Relaxed structures: In2GaAlSb4

One point defect at a time was put into In2GaAlSb4: Al vacancy; Sb vacancy (next to 1 Al, 2 Ga and 1 In). The perfect cell has 32 atoms. Its lattice was held, and the atoms relaxed.

A neutral Al vacancy in In2GaAlSb4 (P1), 32-atom cell, spin-polarized, relaxed in r2SCAN:
31
Lattice="7.4367 -6.7359 0.0044 6.0891 2.2453 7.6737 -8.7843 -2.2453 7.6649" pbc="T T T"
Sb 0.617 -2.265 1.541
In 3.415 -2.351 2.055
Sb 4.057 -4.52 3.8
Ga 6.724 -4.494 3.889
Ga -0.609 -2.26 3.908
Sb 0.211 -4.498 5.237
Sb 7.495 -2.253 5.198
Sb 0.08 0.014 5.197
Al -4.719 -2.234 5.763
Al 2.72 -0.004 5.773
Sb 3.193 -6.547 6.844
Sb 3.211 -2.413 6.856
Sb -4.144 -4.515 7.126
Sb 10.735 -4.466 7.127
In 5.941 -6.735 7.596
In -1.349 -4.49 7.613
In 5.951 -2.251 7.618
Sb -0.724 -6.726 9.225
Sb 6.707 -4.501 9.188
Sb -0.735 -2.229 9.19
In 2.119 -6.718 9.506
In 2.108 -2.22 9.475
In 9.514 -4.424 9.711
Sb 2.822 -4.462 11.108
Sb -4.643 -2.232 11.124
Sb 2.825 -0.032 11.157
Ga -2.005 -2.258 11.532
Ga 5.479 -4.466 11.553
Sb -1.269 -0.011 12.845
Al 1.357 -4.487 13.375
In 4.739 -6.729 15.31

A neutral Al vacancy in In2GaAlSb4 (P1), 32-atom cell, spin-polarized, relaxed in PBE:
31
Lattice="7.5229 -6.8109 0.0037 6.1589 2.2703 7.7646 -8.8869 -2.2703 7.7572" pbc="T T T"
Sb 0.618 -2.286 1.571
In 3.457 -2.382 2.071
Sb 4.065 -4.563 3.883
Ga 6.778 -4.543 3.928
Ga -0.608 -2.322 3.984
Sb 0.339 -4.553 5.323
Sb 7.581 -2.282 5.26
Sb 0.079 0.015 5.253
Al -4.776 -2.256 5.834
Al 2.748 -0.006 5.843
Sb 3.219 -6.607 6.911
Sb 3.252 -2.446 6.922
Sb -4.193 -4.567 7.198
Sb 10.852 -4.516 7.208
In 6.009 -6.809 7.684
In -1.352 -4.542 7.652
In 6.032 -2.274 7.716
Sb -0.745 -6.791 9.324
Sb 6.774 -4.553 9.308
Sb -0.758 -2.265 9.286
In 2.131 -6.794 9.617
In 2.124 -2.246 9.579
In 9.621 -4.47 9.835
Sb 2.85 -4.51 11.241
Sb -4.709 -2.257 11.26
Sb 2.855 -0.038 11.296
Ga 5.542 -4.479 11.717
Ga -2.033 -2.283 11.67
Sb -1.282 -0.006 12.995
Al 1.37 -4.539 13.527
In 4.792 -6.804 15.488

A neutral Sb vacancy (next to 1 Al, 2 Ga and 1 In) in In2GaAlSb4 (P1), 32-atom cell, relaxed in r2SCAN:
31
Lattice="7.4367 -6.7359 0.0044 6.0891 2.2453 7.6737 -8.7843 -2.2453 7.6649" pbc="T T T"
In -0.034 -0.034 0.123
Sb 0.575 -2.288 1.787
In 3.429 -2.214 1.901
Sb 4.207 -4.488 3.398
Ga 6.871 -4.419 3.74
Ga -0.704 -2.346 4.253
Sb 7.445 -2.233 5.22
Sb 0.038 0.096 5.215
Al -4.794 -2.293 5.69
Al 2.678 0.032 5.706
Al 3.208 -4.477 5.83
In -1.091 -4.504 6.446
Sb -4.018 -4.489 7.029
Sb 3.295 -6.779 7.103
Sb 10.711 -4.484 7.116
Sb 3.26 -2.193 7.142
In 6.074 -2.23 7.747
In 6.115 -6.703 7.769
Sb -0.785 -6.493 8.949
Sb -0.813 -2.49 8.96
Sb 6.584 -4.44 9.476
In 1.951 -6.725 9.608
In 9.413 -4.517 9.632
In 1.914 -2.263 9.668
Sb -4.646 -2.222 11.121
Sb 2.753 -4.502 11.179
Sb 2.785 -0.018 11.153
Ga -1.99 -2.295 11.405
Ga 5.328 -4.451 11.925
Sb -1.346 -0.108 12.926
Al 1.289 -4.468 13.412

A neutral Sb vacancy (next to 1 Al, 2 Ga and 1 In) in In2GaAlSb4 (P1), 32-atom cell, relaxed in PBE:
31
Lattice="7.5229 -6.8109 0.0037 6.1589 2.2703 7.7646 -8.8869 -2.2703 7.7572" pbc="T T T"
In -0.032 -0.011 0.129
Sb 0.586 -2.305 1.788
In 3.468 -2.236 1.936
Sb 4.256 -4.538 3.453
Ga 6.957 -4.466 3.791
Ga -0.706 -2.353 4.273
Sb 7.541 -2.255 5.289
Sb 0.051 0.098 5.281
Al -4.842 -2.319 5.766
Al 2.711 0.032 5.781
Al 3.249 -4.528 5.911
In -1.1 -4.556 6.502
Sb -4.065 -4.536 7.125
Sb 3.335 -6.859 7.195
Sb 10.836 -4.53 7.198
Sb 3.295 -2.215 7.235
In 6.141 -2.253 7.832
In -1.334 0.009 7.855
Sb -0.807 -6.536 9.053
Sb -0.838 -2.548 9.069
Sb 6.665 -4.499 9.558
In 1.956 -6.804 9.724
In 9.523 -4.562 9.747
In 1.915 -2.285 9.786
Sb 2.767 -4.549 11.316
Sb -4.704 -2.24 11.266
Sb 2.808 -0.018 11.291
Ga -2.012 -2.317 11.549
Ga 5.386 -4.545 12.017
Sb -1.347 -0.118 13.096
Al 1.306 -4.51 13.582
